Computed properties of InGa2B2Sb5 (R3m)

The starting structure is that of InGa4Sb5 (R3m), with 1/2 of the Ga replaced by B in one ordered arrangement.

How was it computed?
The geometry is from r2SCAN (our DFT code, 500 eV cutoff) under symmetry constraints. Values from PBEsol (our DFT code) and the machine-learned potential MACE-MPA-0 follow a separate relaxation.

Computing times, on virtual CPUs of a shared AMD EPYC server
Method | k-points | One run
r2SCAN (our DFT code) | 9×9×9 | 1.8 min on 4 CPUs
r2SCAN (VASP) | 9×9×9 | not given
PBEsol (our DFT code) | 9×9×9 | 2 min on 2 CPUs
HSE06 (our DFT code) | 9×9×9 | 2.4 min on 16 CPUs
MACE-MPA-0 | n/a | under 1 s on 1 CPU
One run is the wall time to compute the 10-atom cell from scratch, at fixed geometry with those k-points, plus any analysis of its bands, orbitals and charges, which differs between methods.

The density of states is a broadened average over interpolated bands, and can be 20% or more from the value at the Fermi level itself.

Where are the atoms?
data_InGa2B2Sb5
_symmetry_space_group_name_H-M 'R3m'
_symmetry_Int_Tables_number 160
_cell_length_a 4.138
_cell_length_b 4.138
_cell_length_c 51.825
_cell_angle_alpha 90
_cell_angle_beta 90
_cell_angle_gamma 120
loop_
_atom_site_label
_atom_site_fract_x
_atom_site_fract_y
_atom_site_fract_z
B1 0 0 0.0022
B2 0 0 0.1992
Ga1 0 0 0.3986
Ga2 0 0 0.8017
In1 0 0 0.6014
Sb1 0 0 0.0463
Sb2 0 0 0.4493
Sb3 0 0 0.8527
Sb4 0 0 0.2431
Sb5 0 0 0.6556

What does the calculation predict?
Formation energy (eV/atom): r2SCAN gives 0.203, PBEsol gives 0.290, MACE-MPA-0 gives 0.244
Volume per atom (Å³): r2SCAN gives 25.61, PBEsol gives 25.11, MACE-MPA-0 gives 26.13
Bulk modulus (GPa): MACE-MPA-0 gives 54
Density of states at E_F (states/eV per atom): r2SCAN gives 0.08, PBEsol gives 0.13

It has no band gap in r2SCAN.

What is known of its stability?
At 0 K, MACE-MPA-0 finds no imaginary vibration in a supercell of 40 atoms. In r2SCAN it is unstable against its elements.